TaSnS4 (C2/m)

The starting structure is that of SnS2 (P-3m1), with 1/2 of the Sn replaced by Ta in one ordered arrangement.

We optimised the atoms and lattice with plane-wave rVV10 in our DFT code, keeping the symmetry. We then ran the hybrid HSE06+D3(BJ) (our DFT code) and the hybrid HSE12 (our DFT code) on the result.

Computing times, on virtual CPUs of a shared AMD EPYC server
Method | k-points | One run
rVV10 (our DFT code) | 8×5×8 | 95 s on 1 CPU
r2SCAN+D3(BJ) (VASP) | 8×5×8 | not given
mBEEF (VASP) | 8×5×8 | not given
HSE06+D3(BJ) (our DFT code) | 8×5×8 | 4.1 min on 12 CPUs
HSE12 (our DFT code) | 8×5×8 | 4.4 min on 12 CPUs
One run is the wall time to compute the 12-atom cell from scratch, at fixed geometry with those k-points, plus any analysis of its bands, orbitals and charges, which differs between methods.

The formation energy's elemental references include the S8 molecule. HSE06+D3(BJ) tends to make a metal's bands too wide and its moments too large, so a GGA is often nearer to measurement. HSE12 tends to make a metal's bands too wide and its moments too large, so a GGA is often nearer to measurement. HSE12 is a refit of the screened hybrid HSE06, with more exact exchange. The density of states is a broadened average over interpolated bands, and can be 20% or more from the value at the Fermi level itself. The geometry comes from the rVV10 functional, which tends to make lattice constants too large, by up to about 3%.

Monoclinic, C2/m (No. 12), with a = 23.669 Å, b = 3.609 Å, c = 6.618 Å, β = 105.7°
S 4i (0.3113, 0, 0.657), 4i (0.8115, 0, 0.117), 4i (0.4367, 0, 0.082), 4i (0.0614, 0, 0.367)
Sn 4i (0.3769, 0, 0.375)
Ta 4i (0.1273, 0, 0.128)

Property | Method and value
Formation energy (eV/atom) | rVV10 gives −0.798
Volume per atom (Å³) | rVV10 gives 22.68
Density of states within 0.4 eV of E_F (states/eV per atom) | rVV10 gives 0.33, HSE06+D3(BJ) gives 0.27, HSE12 gives 0.25
Highest phonon at Γ (cm⁻¹) | rVV10 gives 332

It has no band gap in rVV10, and the states at the Fermi level are mainly Ta d and S p. It has none in HSE06+D3(BJ) or HSE12 either.

At 0 K, rVV10 finds it unstable, with imaginary vibration at the zone centre (down to 56i cm⁻¹).